Relaxed structures: FeCo4Ni8

Hydrostatic pressure was applied to FeCo4Ni8. The atoms and the lattice relaxed at each pressure.

FeCo4Ni8 (C2/m), at 2 GPa, spin-polarized, relaxed in PBEsol:
{"group": "C2/m", "cell": {"a": 7.768, "b": 3.447, "c": 10.097, "beta": 94.75}, "sites": [["Co", "4i", 0.1136, 0.5, 0.1549], ["Co", "4i", 0.1552, 0, 0.5372], ["Fe", "2a", 0, 0, 0], ["Ni", "4i", 0.038, 0.5, 0.3844], ["Ni", "4i", 0.0799, 0, 0.7702], ["Ni", "4i", 0.1933, 0.5, 0.9231], ["Ni", "4i", 0.2293, 0, 0.3092]]}

FeCo4Ni8 (C2/m), at 2 GPa, spin-polarized, relaxed in r2SCAN:
{"group": "C2/m", "cell": {"a": 7.835, "b": 3.458, "c": 10.182, "beta": 94.67}, "sites": [["Co", "4i", 0.1142, 0.5, 0.1549], ["Co", "4i", 0.1569, 0, 0.5377], ["Fe", "2a", 0, 0, 0], ["Ni", "4i", 0.0366, 0.5, 0.3848], ["Ni", "4i", 0.0815, 0, 0.769], ["Ni", "4i", 0.1938, 0.5, 0.9221], ["Ni", "4i", 0.2275, 0, 0.3086]]}

FeCo4Ni8 (C2/m), at 4 GPa, spin-polarized, relaxed in PBEsol:
{"group": "C2/m", "cell": {"a": 7.747, "b": 3.438, "c": 10.07, "beta": 94.74}, "sites": [["Co", "4i", 0.1136, 0.5, 0.1549], ["Co", "4i", 0.1552, 0, 0.5373], ["Fe", "2a", 0, 0, 0], ["Ni", "4i", 0.0379, 0.5, 0.3843], ["Ni", "4i", 0.0799, 0, 0.7702], ["Ni", "4i", 0.1933, 0.5, 0.9231], ["Ni", "4i", 0.2293, 0, 0.3092]]}

FeCo4Ni8 (C2/m), at 4 GPa, spin-polarized, relaxed in r2SCAN:
{"group": "C2/m", "cell": {"a": 7.812, "b": 3.449, "c": 10.151, "beta": 94.68}, "sites": [["Co", "4i", 0.1142, 0.5, 0.1549], ["Co", "4i", 0.1568, 0, 0.5377], ["Fe", "2a", 0, 0, 0], ["Ni", "4i", 0.0366, 0.5, 0.3847], ["Ni", "4i", 0.0814, 0, 0.7691], ["Ni", "4i", 0.1938, 0.5, 0.9221], ["Ni", "4i", 0.2276, 0, 0.3086]]}

FeCo4Ni8 (C2/m), at 6 GPa, spin-polarized, relaxed in PBEsol:
{"group": "C2/m", "cell": {"a": 7.726, "b": 3.429, "c": 10.046, "beta": 94.73}, "sites": [["Co", "4i", 0.1136, 0.5, 0.1548], ["Co", "4i", 0.1551, 0, 0.5373], ["Fe", "2a", 0, 0, 0], ["Ni", "4i", 0.0379, 0.5, 0.3843], ["Ni", "4i", 0.0799, 0, 0.7702], ["Ni", "4i", 0.1933, 0.5, 0.9231], ["Ni", "4i", 0.2293, 0, 0.3091]]}

FeCo4Ni8 (C2/m), at 6 GPa, spin-polarized, relaxed in r2SCAN:
{"group": "C2/m", "cell": {"a": 7.789, "b": 3.442, "c": 10.116, "beta": 94.71}, "sites": [["Co", "4i", 0.1141, 0.5, 0.1549], ["Co", "4i", 0.1566, 0, 0.5377], ["Fe", "2a", 0, 0, 0], ["Ni", "4i", 0.0366, 0.5, 0.3847], ["Ni", "4i", 0.0814, 0, 0.7691], ["Ni", "4i", 0.1937, 0.5, 0.9222], ["Ni", "4i", 0.2276, 0, 0.3086]]}

FeCo4Ni8 (C2/m), at 8 GPa, spin-polarized, relaxed in PBEsol:
{"group": "C2/m", "cell": {"a": 7.707, "b": 3.42, "c": 10.02, "beta": 94.74}, "sites": [["Co", "4i", 0.1136, 0.5, 0.1549], ["Co", "4i", 0.1551, 0, 0.5373], ["Fe", "2a", 0, 0, 0], ["Ni", "4i", 0.0379, 0.5, 0.3843], ["Ni", "4i", 0.0798, 0, 0.7702], ["Ni", "4i", 0.1933, 0.5, 0.9231], ["Ni", "4i", 0.2294, 0, 0.3092]]}

FeCo4Ni8 (C2/m), at 8 GPa, spin-polarized, relaxed in r2SCAN:
{"group": "C2/m", "cell": {"a": 7.768, "b": 3.433, "c": 10.091, "beta": 94.71}, "sites": [["Co", "4i", 0.1141, 0.5, 0.1549], ["Co", "4i", 0.1565, 0, 0.5377], ["Fe", "2a", 0, 0, 0], ["Ni", "4i", 0.0367, 0.5, 0.3847], ["Ni", "4i", 0.0813, 0, 0.7691], ["Ni", "4i", 0.1937, 0.5, 0.9222], ["Ni", "4i", 0.2277, 0, 0.3086]]}
